Magnetic moments of Pd2V4O9F2 (C2/m)

The starting structure is that of Pb2Ti4O9F2 (C2/m), with Ti replaced by V, and Pb replaced by Pd.

Method
VASP relaxed the atoms and the lattice in PBE+U, with PBE PAW potentials (O, F, V_pv, Pd), a 520 eV cutoff, Gaussian smearing of 0.05 eV, U = 3.25 eV on V d and 7×7×7 k-points along the computed cell's own vectors. r2SCAN was run once at that geometry, with no U, from the same starting spins. The spins are collinear and spin–orbit coupling is left out, so no moment has an orbital part. An atom's moment is the part within a sphere round it, so the atoms' moments needn't add up to the cell's. In a test, such moments on V to Ni lay typically 0.2 to 0.4 μB from measured ordered moments. In a test, a search of spin orders like the one below ended with antiparallel spins for three in four known antiferromagnets, and with parallel ones for seven in eight ferromagnets.

Computing times, on virtual CPUs of a shared Intel Xeon server
Method | k-points | Work | Runs | Total CPU time
PBE+U (VASP) | 7×7×7 | 1 cell of 17 atoms, relaxed | 8 | 17 h
r2SCAN (VASP) | 7×7×7 | 1 cell of 17 atoms, fixed geometry | 1 | 5.1 h
A total includes any relaxation, mostly from another method's geometry, and further runs for band edges, spin states, other properties or references, whose cells and meshes can differ.

A machine-learned potential finds that the relaxed structure, once disturbed, distorts and gains about 33 meV per atom or more. In a metal, r2SCAN tends to overstate moments. The PBE+U formation energy is against the pure elements, each relaxed by the same method but with no U on V. It includes the fitted corrections of Wang et al. (2021) that the Materials Project uses: −0.687 eV for each O, −0.462 eV for each F and −1.700 eV for each V. In a test on known compounds, such values lay typically 0.05 eV per atom from measured enthalpies, and over 0.18 in one case of ten. It doesn't show whether the crystal is stable against other compounds.

Results
Net spin moment of the 17-atom cell: PBE+U gives 3.47 μB, r2SCAN gives 2.81 μB
Formation energy: PBE+U gives −1.973 eV/atom
Volume: PBE+U gives 12.06 Å³ per atom

In PBE+U the state given has parallel spins, and no gap or one of under 0.1 eV. Its spins started with sizes of 3 μB on V. The crystal was first relaxed from a start with parallel spins, and two other patterns of signs were then tried at that geometry. The first state is the one given. The nearest other had antiparallel spins that cancel, and lay 18 meV per atom of V above it. An order that wasn't tried may lie lower. The relaxation kept the symmetry of the atoms and their starting spins. Any distortions of under 0.02 Å were then averaged out. r2SCAN reached another spin state than PBE+U did.

Structure
The crystal is monoclinic (C2/m). Its 17-atom cell in fractional coordinates:
a, b, c = 3.536, 8.123, 7.57 Å; α, β, γ = 80.8°, 103.51°, 102.57°
O 0.1919 0.1605 0.2233
O 0.8081 0.8395 0.7767
O 0.8407 0.2778 0.4036
O 0.1593 0.7222 0.5964
O 0.5 0 0
O 0.4403 0.5497 0.3309
O 0.5597 0.4503 0.6691
O 0.6372 0.9132 0.3612
O 0.3628 0.0868 0.6388
F 0.6634 0.3262 0.0006
F 0.3366 0.6738 0.9994
V 0.6521 0.0932 0.211
V 0.3479 0.9068 0.789
V 0.6101 0.6962 0.5241
V 0.3899 0.3038 0.4759
Pd 0.1056 0.3833 0.8279
Pd 0.8944 0.6167 0.1721

Spin moments in μB, in the same order of atoms:
PBE+U: −0.04 −0.04 −0.10 −0.10 −0.06 −0.02 −0.02 −0.08 −0.08 0.02 0.02 0.38 0.38 1.40 1.40 0.16 0.16
r2SCAN: −0.03 −0.03 −0.10 −0.10 −0.06 −0.06 −0.06 −0.08 −0.08 0.00 0.00 0.45 0.45 1.25 1.25 −0.07 −0.07